Relaxed structures: InAs

The amount of B in InAs was varied, by putting it in place of one In atom in cells of 54, 32 and 16 atoms. In each cell the atoms and the lattice relaxed.

InAs (F-43m), relaxed in r2SCAN+rVV10 (VASP):
{"group": "F-43m", "cell": {"a": 6.086}, "sites": [["As", "4d", 0.25, 0.25, 0.75], ["In", "4a", 0, 0, 0]]}

InAs (F-43m), relaxed in r2SCANh (our DFT code):
{"group": "F-43m", "cell": {"a": 6.09}, "sites": [["As", "4d", 0.25, 0.25, 0.75], ["In", "4a", 0, 0, 0]]}

B substituting for In in InAs (F-43m), 3.7% B, relaxed in r2SCAN (our DFT code):
{"group": "F-43m", "cell": {"a": 18.183}, "sites": [["As", "4c", 0.25, 0.25, 0.25], ["As", "16e", 0.07, 0.07, 0.93], ["As", "16e", 0.0837, 0.0837, 0.5837], ["As", "24g", 0.0818, 0.25, 0.75], ["As", "48h", 0.0832, 0.0832, 0.2502], ["B", "4a", 0, 0, 0], ["In", "16e", 0.1667, 0.1667, 0.3333], ["In", "16e", 0.1674, 0.1674, 0.6674], ["In", "24f", 0, 0, 0.3339], ["In", "48h", 0, 0.1629, 0.1629]]}

B substituting for In in InAs (F-43m), 3.7% B, relaxed in PBEsol (our DFT code):
{"group": "F-43m", "cell": {"a": 18.123}, "sites": [["As", "4c", 0.25, 0.25, 0.25], ["As", "16e", 0.0696, 0.0696, 0.9304], ["As", "16e", 0.0838, 0.0838, 0.5838], ["As", "24g", 0.0816, 0.25, 0.75], ["As", "48h", 0.0831, 0.0831, 0.2501], ["B", "4a", 0, 0, 0], ["In", "16e", 0.1667, 0.1667, 0.3333], ["In", "16e", 0.1676, 0.1676, 0.6676], ["In", "24f", 0, 0, 0.3339], ["In", "48h", 0.0002, 0.1627, 0.8373]]}

B substituting for In in InAs (F-43m), 3.7% B, relaxed in r2SCANh (our DFT code):
{"group": "F-43m", "cell": {"a": 18.112}, "sites": [["As", "4c", 0.25, 0.25, 0.25], ["As", "16e", 0.0702, 0.0702, 0.9298], ["As", "16e", 0.0837, 0.0837, 0.5837], ["As", "24g", 0.0818, 0.25, 0.75], ["As", "48h", 0.0831, 0.0831, 0.2502], ["B", "4a", 0, 0, 0], ["In", "16e", 0.1668, 0.1668, 0.3332], ["In", "16e", 0.1673, 0.1673, 0.6673], ["In", "24f", 0, 0, 0.334], ["In", "48h", 0.0003, 0.1629, 0.1629]]}

B substituting for In in InAs (F-43m), 3.7% B, relaxed in HSE06 (VASP):
{"group": "F-43m", "cell": {"a": 18.145}, "sites": [["As", "4c", 0.25, 0.25, 0.25], ["As", "16e", 0.0701, 0.0701, 0.9299], ["As", "16e", 0.0837, 0.0837, 0.5837], ["As", "24g", 0.0818, 0.25, 0.75], ["As", "48h", 0.0831, 0.0831, 0.2502], ["B", "4a", 0, 0, 0], ["In", "16e", 0.1668, 0.1668, 0.3332], ["In", "16e", 0.1673, 0.1673, 0.6673], ["In", "24f", 0, 0, 0.334], ["In", "48h", 0.0004, 0.1629, 0.1629]]}

B substituting for In in InAs (F-43m), 3.7% B, relaxed in LDA (CP2K):
{"group": "F-43m", "cell": {"a": 18.002}, "sites": [["As", "4c", 0.25, 0.25, 0.25], ["As", "16e", 0.0697, 0.0697, 0.9303], ["As", "16e", 0.0838, 0.0838, 0.5838], ["As", "24g", 0.0816, 0.25, 0.75], ["As", "48h", 0.0831, 0.0831, 0.2501], ["B", "4a", 0, 0, 0], ["In", "16e", 0.1667, 0.1667, 0.3333], ["In", "16e", 0.1675, 0.1675, 0.6675], ["In", "24f", 0, 0, 0.3339], ["In", "48h", 0.0002, 0.1627, 0.8373]]}

B substituting for In in InAs (F-43m), 6.25% B, relaxed in r2SCAN (our DFT code):
{"group": "I-43m", "cell": {"a": 12.043}, "sites": [["As", "8c", 0.104, 0.104, 0.104], ["As", "24g", 0.1227, 0.3712, 0.3712], ["B", "2a", 0, 0, 0], ["In", "6b", 0, 0, 0.5], ["In", "24g", 0.0019, 0.2425, 0.7575]]}

B substituting for In in InAs (F-43m), 6.25% B, relaxed in PBEsol (our DFT code):
{"group": "I-43m", "cell": {"a": 12.0}, "sites": [["As", "8c", 0.1034, 0.1034, 0.1034], ["As", "24g", 0.1225, 0.371, 0.371], ["B", "2a", 0, 0, 0], ["In", "6b", 0, 0, 0.5], ["In", "24g", 0.0019, 0.2421, 0.7579]]}

B substituting for In in InAs (F-43m), 6.25% B, relaxed in r2SCANh (our DFT code):
{"group": "I-43m", "cell": {"a": 12.009}, "sites": [["As", "8c", 0.1041, 0.1041, 0.1041], ["As", "24g", 0.1228, 0.3713, 0.3713], ["B", "2a", 0, 0, 0], ["In", "6b", 0, 0, 0.5], ["In", "24g", 0.0018, 0.2426, 0.7574]]}

B substituting for In in InAs (F-43m), 6.25% B, relaxed in HSE06 (VASP):
{"group": "I-43m", "cell": {"a": 12.031}, "sites": [["As", "8c", 0.1039, 0.1039, 0.1039], ["As", "24g", 0.1228, 0.3712, 0.3712], ["B", "2a", 0, 0, 0], ["In", "6b", 0, 0, 0.5], ["In", "24g", 0.0019, 0.2425, 0.7575]]}

B substituting for In in InAs (F-43m), 6.25% B, relaxed in LDA (CP2K):
{"group": "I-43m", "cell": {"a": 11.919}, "sites": [["As", "8c", 0.1035, 0.1035, 0.1035], ["As", "24g", 0.1226, 0.371, 0.371], ["B", "2a", 0, 0, 0], ["In", "6b", 0, 0, 0.5], ["In", "24g", 0.0018, 0.2421, 0.7579]]}

B substituting for In in InAs (F-43m), 12.5% B, relaxed in r2SCAN (our DFT code):
{"group": "F-43m", "cell": {"a": 11.912}, "sites": [["As", "16e", 0.1089, 0.1089, 0.8911], ["As", "16e", 0.125, 0.125, 0.375], ["B", "4a", 0, 0, 0], ["In", "4b", 0, 0, 0.5], ["In", "24g", 0.0014, 0.25, 0.75]]}

B substituting for In in InAs (F-43m), 12.5% B, relaxed in PBEsol (our DFT code):
{"group": "F-43m", "cell": {"a": 11.859}, "sites": [["As", "16e", 0.1083, 0.1083, 0.8917], ["As", "16e", 0.125, 0.125, 0.375], ["B", "4a", 0, 0, 0], ["In", "4b", 0, 0, 0.5], ["In", "24g", 0.0018, 0.25, 0.75]]}

B substituting for In in InAs (F-43m), 12.5% B, relaxed in LDA (GPAW):
{"group": "F-43m", "cell": {"a": 11.725}, "sites": [["As", "16e", 0.1087, 0.1087, 0.8913], ["As", "16e", 0.1251, 0.1251, 0.3749], ["B", "4a", 0, 0, 0], ["In", "4b", 0, 0, 0.5], ["In", "24g", 0.0019, 0.25, 0.75]]}

B substituting for In in InAs (F-43m), 12.5% B, relaxed in r2SCAN+rVV10 (VASP):
{"group": "F-43m", "cell": {"a": 11.869}, "sites": [["As", "16e", 0.1089, 0.1089, 0.8911], ["As", "16e", 0.125, 0.125, 0.375], ["B", "4a", 0, 0, 0], ["In", "4b", 0, 0, 0.5], ["In", "24g", 0.0016, 0.25, 0.75]]}

B substituting for In in InAs (F-43m), 12.5% B, relaxed in r2SCANh (our DFT code):
{"group": "F-43m", "cell": {"a": 11.859}, "sites": [["As", "16e", 0.1092, 0.1092, 0.8908], ["As", "16e", 0.1248, 0.1248, 0.3752], ["B", "4a", 0, 0, 0], ["In", "4b", 0, 0, 0.5], ["In", "24g", 0.0002, 0.25, 0.75]]}

B substituting for In in InAs (F-43m), 12.5% B, relaxed in HSE06 (VASP):
{"group": "F-43m", "cell": {"a": 11.875}, "sites": [["As", "16e", 0.109, 0.109, 0.891], ["As", "16e", 0.1247, 0.1247, 0.3753], ["B", "4a", 0, 0, 0], ["In", "4b", 0, 0, 0.5], ["In", "24g", 0.0001, 0.25, 0.75]]}
